Crystal record: InZnSiN3 (Cc)

This crystal was built from YZnSiN3 (Cc; itself made from YGa2N3 by substitution) by replacing Y by In.

Structure relaxed by r2SCAN in the program VASP. Also run on that structure: G0W0@PBEsol (VASP). Relaxed separately: PBEsol (Quantum ESPRESSO).

Computing times, on virtual CPUs of a shared server
Method | k-points | One run
r2SCAN (VASP) | 5×5×5 | not given
r2SCAN (GPAW) | 5×5×5 | 5.8 min on 8 CPUs
PBEsol (Quantum ESPRESSO) | 5×5×5 | not given
r2SCAN+rVV10 (VASP) | 5×5×5 | not given
r2SCANh (VASP) | 3×3×3 | not given
G0W0@PBEsol (VASP) | 2×2×2 | not given
One run is the wall time to compute the 12-atom cell from scratch, at fixed geometry with those k-points, plus any analysis of its bands, orbitals and charges, which differs between methods.

The G0W0@PBEsol k-mesh misses a band edge, which was reached by a step of 0.24 eV along the r2SCAN bands.

Property | r2SCAN | G0W0@PBEsol | PBEsol
Band gap (eV) | 1.98 | 2.66 | 1.57
Formation energy (eV/atom) | −0.679 | n/a | −0.601
Volume per atom (Å³) | 11.85 | n/a | 11.74
Harmonic-mean electron mass (m_e) | 0.246 | n/a | 0.229
Harmonic-mean hole mass (m_e) | 0.81 | n/a | 0.80

In r2SCAN the gap is indirect; the valence edge is mainly N p; the conduction edge is mainly N s and In s. In GPAW, r2SCAN gives a formation energy of −0.619 eV/atom.

At 0 K, the machine-learned potential PET-OMat-S finds no imaginary vibration in a supercell of 24 atoms.

The crystal is monoclinic (Cc). Its primitive cell in POSCAR format:
InZnSiN3
1.0
4.8743 -2.8202 0.0031
4.8743 2.8202 0.0031
0.0041 0 5.1707
N Si Zn In
6 2 2 2
Direct
0.7069 0.9467 0.1708
0.012 0.3693 0.1161
0.3693 0.012 0.6161
0.9467 0.7069 0.6708
0.2844 0.6805 0.094
0.6805 0.2844 0.594
0.6701 0.9887 0.5135
0.9887 0.6701 0.0135
0.0105 0.3347 0.5057
0.3347 0.0105 0.0057
0.3216 0.6747 0.5119
0.6747 0.3216 0.0119